Relaxed structures: Zr3Te2

Biaxial strain was applied to Zr3Te2 in the (001) plane. Positive strain is tensile. The atoms and the rest of the lattice relaxed, so that the only stress is the imposed one.

Zr3Te2 (I4/mmm), relaxed in rev-vdW-DF2 (VASP):
{"group": "I4/mmm", "cell": {"a": 3.746, "c": 17.899}, "sites": [["Te", "4e", 0, 0, 0.1696], ["Zr", "2a", 0, 0, 0], ["Zr", "4e", 0, 0, 0.4015]]}

Zr3Te2 (I4/mmm), -3% biaxial strain in the (001) plane, relaxed in r2SCAN+D3(BJ) (VASP):
{"group": "I4/mmm", "cell": {"a": 3.635, "c": 18.465}, "sites": [["Te", "4e", 0, 0, 0.1682], ["Zr", "2a", 0, 0, 0], ["Zr", "4e", 0, 0, 0.4024]]}

Zr3Te2 (I4/mmm), -3% biaxial strain in the (001) plane, relaxed in rev-vdW-DF2 (VASP):
{"group": "I4/mmm", "cell": {"a": 3.633, "c": 18.349}, "sites": [["Te", "4e", 0, 0, 0.1701], ["Zr", "2a", 0, 0, 0], ["Zr", "4e", 0, 0, 0.4028]]}

Zr3Te2 (I4/mmm), -1.5% biaxial strain in the (001) plane, relaxed in r2SCAN+D3(BJ) (VASP):
{"group": "I4/mmm", "cell": {"a": 3.691, "c": 18.275}, "sites": [["Te", "4e", 0, 0, 0.1676], ["Zr", "2a", 0, 0, 0], ["Zr", "4e", 0, 0, 0.402]]}

Zr3Te2 (I4/mmm), -1.5% biaxial strain in the (001) plane, relaxed in rev-vdW-DF2 (VASP):
{"group": "I4/mmm", "cell": {"a": 3.689, "c": 18.122}, "sites": [["Te", "4e", 0, 0, 0.1697], ["Zr", "2a", 0, 0, 0], ["Zr", "4e", 0, 0, 0.4021]]}

Zr3Te2 (I4/mmm), +1.5% biaxial strain in the (001) plane, relaxed in r2SCAN+D3(BJ) (VASP):
{"group": "I4/mmm", "cell": {"a": 3.803, "c": 17.897}, "sites": [["Te", "4e", 0, 0, 0.1674], ["Zr", "2a", 0, 0, 0], ["Zr", "4e", 0, 0, 0.4012]]}

Zr3Te2 (I4/mmm), +1.5% biaxial strain in the (001) plane, relaxed in rev-vdW-DF2 (VASP):
{"group": "I4/mmm", "cell": {"a": 3.802, "c": 17.684}, "sites": [["Te", "4e", 0, 0, 0.1697], ["Zr", "2a", 0, 0, 0], ["Zr", "4e", 0, 0, 0.4009]]}

Zr3Te2 (I4/mmm), +3% biaxial strain in the (001) plane, relaxed in r2SCAN+D3(BJ) (VASP):
{"group": "I4/mmm", "cell": {"a": 3.859, "c": 17.711}, "sites": [["Te", "4e", 0, 0, 0.1675], ["Zr", "2a", 0, 0, 0], ["Zr", "4e", 0, 0, 0.4008]]}

Zr3Te2 (I4/mmm), +3% biaxial strain in the (001) plane, relaxed in rev-vdW-DF2 (VASP):
{"group": "I4/mmm", "cell": {"a": 3.858, "c": 17.464}, "sites": [["Te", "4e", 0, 0, 0.1702], ["Zr", "2a", 0, 0, 0], ["Zr", "4e", 0, 0, 0.4002]]}

Zr3Te2 (I4/mmm), +3% biaxial strain in the (001) plane, other dimensions held, relaxed in r2SCAN+D3(BJ) (VASP):
{"group": "I4/mmm", "cell": {"a": 3.859, "c": 18.08}, "sites": [["Te", "4e", 0, 0, 0.1648], ["Zr", "2a", 0, 0, 0], ["Zr", "4e", 0, 0, 0.4028]]}

Zr3Te2 (I4/mmm), +3% biaxial strain in the (001) plane, other dimensions held, relaxed in rev-vdW-DF2 (VASP):
{"group": "I4/mmm", "cell": {"a": 3.858, "c": 17.898}, "sites": [["Te", "4e", 0, 0, 0.1669], ["Zr", "2a", 0, 0, 0], ["Zr", "4e", 0, 0, 0.4024]]}
